Computed properties of Ti2Si2TeSe (P4mm)

Ti2Si2TeSe was modelled from Zr2Si2TeSe (P4mm) by replacing Zr by Ti.

How was it computed?
Our DFT code relaxed the cell in PBEsol, with our DFT code's soft PAW datasets, plane waves to 420 eV, Gaussian smearing of 0.1 eV. That geometry also served for the hybrid sX-LDA (VASP). A copy was also relaxed with the machine-learned potential PET-MAD-S 1.6 and r2SCAN (our DFT code).

Computing times, on virtual CPUs of a shared AMD EPYC server
Method | k-points | One run
PBEsol (our DFT code) | 10×10×4 | 31 s on 1 CPU
r2SCAN (our DFT code) | 10×10×4 | 31 s on 1 CPU
r2SCAN-L (VASP) | 10×10×4 | not given
HSE06 (our DFT code) | 8×8×3 | 62 s on 2 CPUs
sX-LDA (VASP) | 10×10×4 | not given
PET-MAD-S 1.6 | n/a | under 1 s on 1 CPU
One run is the wall time to compute the 6-atom cell from scratch, at fixed geometry with those k-points, plus any analysis of its bands, orbitals and charges, which differs between methods. sX-LDA (VASP) takes its exact exchange from every second k-point along each axis.

sX-LDA tends to make a metal's bands too wide and its moments too large, so a GGA is often nearer to measurement. sX-LDA is the LDA with full exact exchange under Thomas-Fermi (exponential) screening. This is VASP's form of it, with one range for all crystals, so its errors needn't be those of other published forms. The density of states is a broadened average over interpolated bands, and can be 20% or more from the value at the Fermi level itself.

Where are the atoms?
The crystal is tetragonal (P4mm). Its primitive cell in extended XYZ format, in Å:
6
Lattice="3.4917 0 0 0 3.4917 0 0 0 8.5079" pbc="T T T"
Si 1.746 0 1.987
Si 0 1.746 1.987
Se 1.746 1.746 7.548
Ti 0 0 8.486
Ti 1.746 1.746 3.961
Te 0 0 5.202

What is known of its stability?
At 0 K, PBEsol finds no imaginary vibration in a supercell of 192 atoms.

What does the calculation predict?
Property | PBEsol | sX-LDA | PET-MAD-S 1.6 | r2SCAN
Formation energy (eV/atom) | −0.822 | n/a | −0.824 | −0.804
Volume per atom (Å³) | 17.29 | n/a | 19.00 | 19.02
Bulk modulus (GPa) | 83 | n/a | 49 | 50
Density of states at E_F (states/eV per atom) | 0.21 | 0.14 | n/a | 0.27
Shear modulus (GPa) | 63 | n/a | 41 | 42
Debye temperature from elasticity (K) | 421 | n/a | 343 | 347
Highest phonon at Γ (cm⁻¹) | 380 | n/a | 400 | 388

It has no band gap in PBEsol, and the states at the Fermi level are mainly Ti d. It has none in sX-LDA either.